Li2Zn2AsP (Cm)

This crystal was built from LiZnAs (P63mc) by replacing 50% of the As by P in an ordered pattern.

We optimised the atoms and lattice with plane-wave HSE06 in our DFT code, keeping the symmetry. For comparison we relaxed it with r2SCAN (our DFT code) and the machine-learned potential MACE-MPA-0+D3(BJ).

Computing times, on virtual CPUs of a shared AMD EPYC server
Method | k-points | One run
HSE06 (our DFT code) | 4×4×4 | 87 s on 2 CPUs
r2SCAN (our DFT code) | 6×6×6 | 2.8 min on 1 CPU
r2SCAN+D3(BJ)-ATM (our DFT code) | 6×6×6 | 1.7 min on 1 CPU
DD-r2SCANH (VASP) | 3×3×3 | not given
MACE-MPA-0+D3(BJ) | n/a | under 1 s on 1 CPU
One run is the wall time to compute the 12-atom cell from scratch, at fixed geometry with those k-points, plus any analysis of its bands, orbitals and charges, which differs between methods. One run of DD-r2SCANH (VASP) leaves out the run for its permittivity. Semilocal runs correct the energies, forces and stresses of HSE06 (our DFT code) for a coarse k-mesh, and a single run's time leaves them out.

The formation energy's elemental references include orthorhombic P. The HSE06 k-mesh is coarse, which can put its gap about 0.05 eV off.

The crystal is monoclinic, Cm (No. 8), with a = 15.054 Å, b = 4.084 Å, c = 7.078 Å, β = 118.0°. Its sites are Li 2a (0.9888, 0, 0.982), 2a (0.5003, 0, 0.508), 2a (0.2483, 0, 0.248), 2a (0.7416, 0, 0.741); Zn 2a (0.1069, 0, 0.429), 2a (0.6026, 0, 0.948), 2a (0.8547, 0, 0.527), 2a (0.3544, 0, 0.015); P 2a (0.4135, 0, 0.747), 2a (0.6671, 0, 0.334); As 2a (0.9140, 0, 0.247), 2a (0.1602, 0, 0.827).

Method | Band gap (eV) | Formation energy (eV/atom) | Volume per atom (Å³) | Bulk modulus (GPa)
HSE06 | 1.69 | −0.588 | 16.01 | n/a
r2SCAN | 1.41 | −0.600 | 15.77 | n/a
MACE-MPA-0+D3(BJ) | n/a | −0.524 | 15.45 | 74

vdW-DF2 typically makes a semiconductor's gap 1.0 eV too narrow. VdW-DF2 in the program VASP disagrees on the band gap, giving 0.23 eV. Local-orbital PBEsol in the program SIESTA disagrees on the band gap, giving 0.80 eV.

At 0 K, HSE06 finds no imaginary vibration at the zone centre. Its HSE06 energy of mixing from LiZnAs and LiZnP in the P63mc structure is +3 meV/atom.